Trigonal Ba2SrAl2SnO9 from first principles

Ba2SrAl2SnO9 was derived from Sr3Al2SnO9 (P-3m1) by replacing 66.7% of the Sr by Ba in an ordered pattern.

VASP relaxed the cell in r2SCAN, with PBE PAW potentials (O, Al, Sr_sv, Sn_d, Ba_sv_GW), a 520 eV cutoff, Gaussian smearing of 0.1 eV. A copy was also relaxed with the machine-learned potential MACE-MPA-0 and MS-B86bl (VASP).

Computing times, on virtual CPUs of a shared Intel Xeon server
Method | k-points | One run
r2SCAN (VASP) | 7×7×5 | 3.3 min on 4 CPUs
LAK (VASP) | 7×7×5 | 9.6 min on 2 CPUs
MS-B86bl (VASP) | 7×7×5 | 2.6 min on 8 CPUs
MACE-MPA-0 | n/a | under 1 s on 1 CPU
One run is the wall time to compute the 15-atom cell from scratch, at fixed geometry with those k-points, plus any analysis of its bands, orbitals and charges, which differs between methods.

MS-B86bl is a meta-GGA “made simple”, meant for molecules on metals. The density of states is a broadened average over interpolated bands, and can be 20% or more from the value at the Fermi level itself.

The crystal is trigonal (P-3m1). Its primitive cell in POSCAR format:
Ba2SrAl2SnO9
1.0
5.5978 0 0
-2.7989 4.8479 0
0 0 6.8467
O Al Sr Ba Sn
9 2 1 2 1
Direct
0.5 0 0
0 0.5 0
0.5 0.5 0
0.1706 0.8294 0.6808
0.8294 0.1706 0.3192
0.1706 0.3412 0.6808
0.8294 0.6588 0.3192
0.6588 0.8294 0.6808
0.3412 0.1706 0.3192
0.3333 0.6667 0.8413
0.6667 0.3333 0.1587
0 0 0
0.3333 0.6667 0.3283
0.6667 0.3333 0.6717
0 0 0.5

Property | r2SCAN | MACE-MPA-0 | MS-B86bl
Formation energy (eV/atom) | −2.702 | −2.558 | −2.318
Volume per atom (Å³) | 12.39 | 12.80 | 12.69
Bulk modulus (GPa) | n/a | 141 | n/a
Density of states within 0.4 eV of E_F (states/eV per atom) | 0.70 | n/a | 0.71

It has no band gap in r2SCAN, and the states at the Fermi level are mainly O p. The hybrid HSE06 in the program VASP has no result, as it failed a test of convergence.

At 0 K, MACE-MPA-0 finds no imaginary vibration at the zone centre.